Computed properties of Nb2Cr2CN (P21/m)

The starting structure is that of NbCrN (P4/nmm), with 1/2 of the N replaced by C in one ordered arrangement.

How was it computed?
We optimised the atoms and lattice with plane-wave PBEsol, keeping the symmetry. For comparison we relaxed it with the machine-learned potential MACE-MPA-0.

Computing times, on virtual CPUs of a shared Intel Xeon (Granite Rapids) server
Method | k-points | One run
PBEsol | 5×10×4 | 36 s on 4 CPUs
r2SCAN+rVV10 | 5×10×4 | 86 s on 1 CPU
HSE06 | 3×6×2 | 2.6 min on 2 CPUs
MACE-MPA-0 | n/a | under 1 s on 1 CPU
One run is the wall time to compute the 12-atom cell from scratch, at fixed geometry with those k-points, plus any analysis of its bands, orbitals and charges, which differs between methods.

The properties listed below are for a state with no moment on Cr. The formation energy's elemental references include diamond-cubic C. The density of states is a broadened average over interpolated bands, and can be 20% or more from the value at the Fermi level itself.

Where are the atoms?
data_Nb2Cr2CN
_symmetry_space_group_name_H-M 'P21/m'
_symmetry_Int_Tables_number 11
_cell_length_a 6.083
_cell_length_b 3.035
_cell_length_c 7.219
_cell_angle_alpha 90
_cell_angle_beta 90.03
_cell_angle_gamma 90
loop_
_atom_site_label
_atom_site_fract_x
_atom_site_fract_y
_atom_site_fract_z
C1 0.1255 0.25 0.1462
N1 0.6235 0.25 0.1421
Cr1 0.1263 0.25 0.4218
Cr2 0.6227 0.25 0.4171
Nb1 0.1234 0.25 0.8358
Nb2 0.373 0.75 0.1715

What does the calculation predict?
Formation energy (eV/atom): PBEsol gives −0.641, MACE-MPA-0 gives −0.569
Volume per atom (Å³): PBEsol gives 11.11, MACE-MPA-0 gives 11.53
Bulk modulus (GPa): MACE-MPA-0 gives 300
Density of states within 0.4 eV of E_F (states/eV per atom): PBEsol gives 0.46

It has no band gap in PBEsol, and the states at the Fermi level are mainly Cr d and Nb d.

What is known of its stability?
At 0 K, MACE-MPA-0 finds no imaginary vibration in a supercell of 24 atoms.